Relaxed structures: Mg2Zn3O5

Biaxial strain was applied to Mg2Zn3O5 in the (001) plane. Positive strain is tensile. The atoms and the rest of the lattice relaxed, so that the only stress is the imposed one.

Mg2Zn3O5 (I4/mmm), relaxed in r2SCAN (VASP):
{"group": "I4/mmm", "cell": {"a": 3.005, "c": 21.217}, "sites": [["Mg", "4e", 0, 0, 0.0994], ["O", "2a", 0, 0, 0], ["O", "4e", 0, 0, 0.1989], ["O", "4e", 0, 0, 0.4003], ["Zn", "2b", 0, 0, 0.5], ["Zn", "4e", 0, 0, 0.3]]}

Mg2Zn3O5 (I4/mmm), relaxed in PBEsol (VASP):
{"group": "I4/mmm", "cell": {"a": 3.009, "c": 21.217}, "sites": [["Mg", "4e", 0, 0, 0.0996], ["O", "2a", 0, 0, 0], ["O", "4e", 0, 0, 0.1992], ["O", "4e", 0, 0, 0.4002], ["Zn", "2b", 0, 0, 0.5], ["Zn", "4e", 0, 0, 0.2996]]}

Mg2Zn3O5 (I4/mmm), +1% biaxial strain in the (001) plane, relaxed in r2SCAN (VASP):
{"group": "I4/mmm", "cell": {"a": 3.035, "c": 21.023}, "sites": [["Mg", "4e", 0, 0, 0.0995], ["O", "2a", 0, 0, 0], ["O", "4e", 0, 0, 0.199], ["O", "4e", 0, 0, 0.4002], ["Zn", "2b", 0, 0, 0.5], ["Zn", "4e", 0, 0, 0.2998]]}

Mg2Zn3O5 (I4/mmm), +1% biaxial strain in the (001) plane, relaxed in PBEsol (VASP):
{"group": "I4/mmm", "cell": {"a": 3.039, "c": 21.023}, "sites": [["Mg", "4e", 0, 0, 0.0996], ["O", "2a", 0, 0, 0], ["O", "4e", 0, 0, 0.1993], ["O", "4e", 0, 0, 0.4001], ["Zn", "2b", 0, 0, 0.5], ["Zn", "4e", 0, 0, 0.2995]]}

Mg2Zn3O5 (I4/mmm), +2% biaxial strain in the (001) plane, relaxed in r2SCAN (VASP):
{"group": "I4/mmm", "cell": {"a": 3.065, "c": 20.84}, "sites": [["Mg", "4e", 0, 0, 0.0996], ["O", "2a", 0, 0, 0], ["O", "4e", 0, 0, 0.1992], ["O", "4e", 0, 0, 0.4001], ["Zn", "2b", 0, 0, 0.5], ["Zn", "4e", 0, 0, 0.2996]]}

Mg2Zn3O5 (I4/mmm), +2% biaxial strain in the (001) plane, relaxed in PBEsol (VASP):
{"group": "I4/mmm", "cell": {"a": 3.069, "c": 20.842}, "sites": [["Mg", "4e", 0, 0, 0.0997], ["O", "2a", 0, 0, 0], ["O", "4e", 0, 0, 0.1995], ["O", "4e", 0, 0, 0.4], ["Zn", "2b", 0, 0, 0.5], ["Zn", "4e", 0, 0, 0.2993]]}

Mg2Zn3O5 (I4/mmm), +3% biaxial strain in the (001) plane, relaxed in r2SCAN (VASP):
{"group": "I4/mmm", "cell": {"a": 3.096, "c": 20.666}, "sites": [["Mg", "4e", 0, 0, 0.0997], ["O", "2a", 0, 0, 0], ["O", "4e", 0, 0, 0.1993], ["O", "4e", 0, 0, 0.4], ["Zn", "2b", 0, 0, 0.5], ["Zn", "4e", 0, 0, 0.2994]]}

Mg2Zn3O5 (I4/mmm), +3% biaxial strain in the (001) plane, relaxed in PBEsol (VASP):
{"group": "I4/mmm", "cell": {"a": 3.099, "c": 20.673}, "sites": [["Mg", "4e", 0, 0, 0.0998], ["O", "2a", 0, 0, 0], ["O", "4e", 0, 0, 0.1996], ["O", "4e", 0, 0, 0.3999], ["Zn", "2b", 0, 0, 0.5], ["Zn", "4e", 0, 0, 0.2992]]}

Mg2Zn3O5 (I4/mmm), +3% biaxial strain in the (001) plane, other dimensions held, relaxed in r2SCAN (VASP):
{"group": "I4/mmm", "cell": {"a": 3.096, "c": 21.215}, "sites": [["Mg", "4e", 0, 0, 0.0996], ["O", "2a", 0, 0, 0], ["O", "4e", 0, 0, 0.1993], ["O", "4e", 0, 0, 0.4002], ["Zn", "2b", 0, 0, 0.5], ["Zn", "4e", 0, 0, 0.2996]]}

Mg2Zn3O5 (I4/mmm), +3% biaxial strain in the (001) plane, other dimensions held, relaxed in PBEsol (VASP):
{"group": "I4/mmm", "cell": {"a": 3.099, "c": 21.218}, "sites": [["Mg", "4e", 0, 0, 0.0997], ["O", "2a", 0, 0, 0], ["O", "4e", 0, 0, 0.1996], ["O", "4e", 0, 0, 0.4], ["Zn", "2b", 0, 0, 0.5], ["Zn", "4e", 0, 0, 0.2992]]}
